Relaxed structures: Li2ScInO4

In Li2ScInO4, every Sc atom was replaced by Y or Lu. Each began in the structure of Li2ScInO4, and the atoms and the lattice relaxed within its symmetry.

Li2LuInO4 (I-4m2), held on the lattice of Li2ScInO4, relaxed in PBEsol:
{"group": "I-4m2", "cell": {"a": 4.244, "c": 9.3}, "sites": [["In", "2b", 0, 0, 0.5], ["Li", "2a", 0, 0, 0], ["Li", "2c", 0, 0.5, 0.25], ["Lu", "2d", 0, 0.5, 0.75], ["O", "4e", 0, 0, 0.2649], ["O", "4f", 0, 0.5, 0.5092]]}
